Relaxed structures: Zr2Co2In

Films of Zr2Co2In with (100) faces were cut to different thicknesses. Each has the bulk's composition, and bare surfaces. Indices refer to the conventional cell of the ordered crystal (P4/mbm). The in-plane lattice was held at the bulk's, and all atoms relaxed.

Zr2Co2In (P4/mbm), relaxed in PBEsol (VASP):
{"group": "P4/mbm", "cell": {"a": 7.094, "c": 3.261}, "sites": [["Co", "4g", 0.1271, 0.6271, 0], ["In", "2a", 0, 0, 0], ["Zr", "4h", 0.1677, 0.3323, 0.5]]}

The (100) surface of Zr2Co2In (P4/mbm), 3.5 Å film, relaxed in PBEsol (VASP):
5
Lattice="7.0944 0 0 0 3.261 0 0 0 15.3789" pbc="T T F"
Zr 2.649 1.63 6.498
Co 4.646 0 7.128
In 0 0 7.689
Co 2.448 0 8.251
Zr 4.446 1.63 8.881

The (100) surface of Zr2Co2In (P4/mbm), 7.1 Å film, relaxed in PBEsol (VASP):
10
Lattice="7.0944 0 0 0 3.261 0 0 0 18.9261" pbc="T T F"
Zr 2.526 1.63 6.663
Co 4.44 0 6.873
In 7.049 0 7.625
Co 2.568 0 8.548
Zr 4.701 1.63 8.9
Zr 1.153 1.63 10.026
Co 6.115 0 10.378
In 3.501 0 11.301
Co 0.893 0 12.053
Zr 6.073 1.63 12.264

The (100) surface of Zr2Co2In (P4/mbm), 10.6 Å film, relaxed in PBEsol (VASP):
15
Lattice="7.0944 0 0 0 3.261 0 0 0 22.4733" pbc="T T F"
Zr 2.639 1.63 6.648
Co 4.553 0 6.877
In 0.053 0 7.599
Co 2.63 0 8.517
Zr 4.776 1.63 8.922
Zr 1.195 1.63 10.059
Co 6.244 0 10.291
In 3.547 0 11.237
Co 0.851 0 12.182
Zr 5.9 1.63 12.414
Zr 2.319 1.63 13.551
Co 4.464 0 13.957
In 7.041 0 14.874
Co 2.542 0 15.596
Zr 4.455 1.63 15.825
